Relaxed structures: Sc2Co6B

One point defect at a time was put into Sc2Co6B: Co-on-B antisite; Sc vacancy; Co-on-Sc antisite. The perfect cell has 36 atoms. Its lattice was held, and the atoms relaxed.

Sc2Co6B (Fm-3m), relaxed in r2SCAN:
{"group": "Fm-3m", "cell": {"a": 7.427}, "sites": [["B", "4a", 0, 0, 0], ["Co", "24e", 0, 0, 0.2633], ["Sc", "8c", 0.25, 0.25, 0.25]]}

Sc2Co6B (Fm-3m), relaxed in r2SCAN+rVV10:
{"group": "Fm-3m", "cell": {"a": 7.406}, "sites": [["B", "4a", 0, 0, 0], ["Co", "24e", 0, 0, 0.2635], ["Sc", "8c", 0.25, 0.25, 0.25]]}

A neutral Co-on-B antisite in Sc2Co6B (Fm-3m), 36-atom cell, spin-polarized, relaxed in r2SCAN:
{"group": "Pm-3m", "cell": {"a": 7.427}, "sites": [["B", "3c", 0, 0.5, 0.5], ["Co", "1a", 0, 0, 0], ["Co", "6e", 0, 0, 0.2999], ["Co", "6f", 0.2613, 0.5, 0.5], ["Co", "12h", 0, 0.243, 0.5], ["Sc", "8g", 0.2536, 0.2536, 0.2536]]}

A neutral Co-on-B antisite in Sc2Co6B (Fm-3m), 36-atom cell, spin-polarized, relaxed in PBEsol:
{"group": "Pm-3m", "cell": {"a": 7.395}, "sites": [["B", "3c", 0, 0.5, 0.5], ["Co", "1a", 0, 0, 0], ["Co", "6e", 0, 0, 0.2992], ["Co", "6f", 0.2631, 0.5, 0.5], ["Co", "12h", 0, 0.242, 0.5], ["Sc", "8g", 0.2521, 0.2521, 0.2521]]}

A neutral Co-on-B antisite in Sc2Co6B (Fm-3m), 36-atom cell, spin-polarized, relaxed in r2SCAN+rVV10:
{"group": "Pm-3m", "cell": {"a": 7.406}, "sites": [["B", "3c", 0, 0.5, 0.5], ["Co", "1a", 0, 0, 0], ["Co", "6e", 0, 0, 0.2995], ["Co", "6f", 0.2616, 0.5, 0.5], ["Co", "12h", 0, 0.2429, 0.5], ["Sc", "8g", 0.2534, 0.2534, 0.2534]]}

A neutral Sc vacancy in Sc2Co6B (Fm-3m), 36-atom cell, spin-polarized, relaxed in r2SCAN:
{"group": "P-43m", "cell": {"a": 7.427}, "sites": [["B", "4e", 0.2477, 0.2477, 0.7523], ["Co", "12i", 0.0147, 0.2522, 0.2522], ["Co", "12i", 0.2643, 0.2643, 0.4868], ["Sc", "1a", 0, 0, 0], ["Sc", "3c", 0, 0.5, 0.5], ["Sc", "3d", 0, 0, 0.5]]}

A neutral Sc vacancy in Sc2Co6B (Fm-3m), 36-atom cell, spin-polarized, relaxed in PBEsol:
{"group": "P-43m", "cell": {"a": 7.395}, "sites": [["B", "4e", 0.2478, 0.2478, 0.7522], ["Co", "12i", 0.0159, 0.2515, 0.2515], ["Co", "12i", 0.263, 0.263, 0.4862], ["Sc", "1a", 0, 0, 0], ["Sc", "3c", 0, 0.5, 0.5], ["Sc", "3d", 0, 0, 0.5]]}

A neutral Sc vacancy in Sc2Co6B (Fm-3m), 36-atom cell, spin-polarized, relaxed in r2SCAN+rVV10:
{"group": "P-43m", "cell": {"a": 7.406}, "sites": [["B", "4e", 0.2475, 0.2475, 0.7525], ["Co", "12i", 0.015, 0.2523, 0.2523], ["Co", "12i", 0.2643, 0.2643, 0.4868], ["Sc", "1a", 0, 0, 0], ["Sc", "3c", 0, 0.5, 0.5], ["Sc", "3d", 0, 0, 0.5]]}

A neutral Co-on-Sc antisite in Sc2Co6B (Fm-3m), 36-atom cell, spin-polarized, relaxed in r2SCAN:
{"group": "P-43m", "cell": {"a": 7.427}, "sites": [["B", "4e", 0.243, 0.243, 0.757], ["Co", "1b", 0.5, 0.5, 0.5], ["Co", "12i", 0.0168, 0.253, 0.253], ["Co", "12i", 0.2622, 0.2622, 0.491], ["Sc", "1a", 0, 0, 0], ["Sc", "3c", 0, 0.5, 0.5], ["Sc", "3d", 0, 0, 0.5]]}

A neutral Co-on-Sc antisite in Sc2Co6B (Fm-3m), 36-atom cell, spin-polarized, relaxed in PBEsol:
{"group": "P-43m", "cell": {"a": 7.395}, "sites": [["B", "4e", 0.2443, 0.2443, 0.7557], ["Co", "1b", 0.5, 0.5, 0.5], ["Co", "12i", 0.0182, 0.2525, 0.2525], ["Co", "12i", 0.2611, 0.2611, 0.4898], ["Sc", "1a", 0, 0, 0], ["Sc", "3c", 0, 0.5, 0.5], ["Sc", "3d", 0, 0, 0.5]]}

A neutral Co-on-Sc antisite in Sc2Co6B (Fm-3m), 36-atom cell, spin-polarized, relaxed in r2SCAN+rVV10:
{"group": "P-43m", "cell": {"a": 7.406}, "sites": [["B", "4e", 0.2431, 0.2431, 0.7569], ["Co", "1b", 0.5, 0.5, 0.5], ["Co", "12i", 0.017, 0.253, 0.253], ["Co", "12i", 0.262, 0.262, 0.4908], ["Sc", "1a", 0, 0, 0], ["Sc", "3c", 0, 0.5, 0.5], ["Sc", "3d", 0, 0, 0.5]]}
